Relaxed structures: TiWAlC

One point defect at a time was put into TiWAlC: W vacancy; C interstitial. The perfect cell has 32 atoms. Its lattice was held, and the atoms relaxed.

A neutral W vacancy in TiWAlC (P-3m1), 32-atom cell, relaxed in LDA (GPAW):
{"group": "P3m1", "cell": {"a": 5.973, "c": 13.422}, "sites": [["Al", "1a", 0, 0, 0.7481], ["Al", "1c", "2/3", "1/3", 0.2551], ["Al", "3d", 0.0009, 0.5004, 0.7472], ["Al", "3d", 0.1632, 0.3263, 0.255], ["C", "1b", "1/3", "2/3", 0.4993], ["C", "1b", "1/3", "2/3", 0.9999], ["C", "3d", 0.3221, 0.1611, 0.4948], ["C", "3d", 0.3334, 0.1667, 0.0011], ["Ti", "1a", 0, 0, 0.087], ["Ti", "1c", "2/3", "1/3", 0.9153], ["Ti", "3d", 0.0012, 0.5006, 0.0856], ["Ti", "3d", 0.1667, 0.3333, 0.9148], ["W", "1c", "2/3", "1/3", 0.5882], ["W", "3d", 0.1619, 0.3238, 0.5848], ["W", "3d", 0.504, 0.008, 0.4159]]}

A neutral C interstitial in TiWAlC (P-3m1), 32-atom cell, relaxed in LDA (GPAW):
{"group": "P3m1", "cell": {"a": 5.973, "c": 13.422}, "sites": [["Al", "1a", 0, 0, 0.2584], ["Al", "1b", "1/3", "2/3", 0.7536], ["Al", "3d", 0.3325, 0.1663, 0.7536], ["Al", "3d", 0.5188, 0.0377, 0.256], ["C", "1b", "1/3", "2/3", 0.2548], ["C", "1c", "2/3", "1/3", 0.0022], ["C", "1c", "2/3", "1/3", 0.5067], ["C", "3d", 0.167, 0.3341, 0.0056], ["C", "3d", 0.1696, 0.3391, 0.5045], ["Ti", "1a", 0, 0, 0.9188], ["Ti", "1b", "1/3", "2/3", 0.1012], ["Ti", "3d", 0.003, 0.5015, 0.9192], ["Ti", "3d", 0.335, 0.1675, 0.0874], ["W", "1a", 0, 0, 0.5918], ["W", "1b", "1/3", "2/3", 0.4062], ["W", "3d", 0.0026, 0.5013, 0.5943], ["W", "3d", 0.3322, 0.1661, 0.418]]}
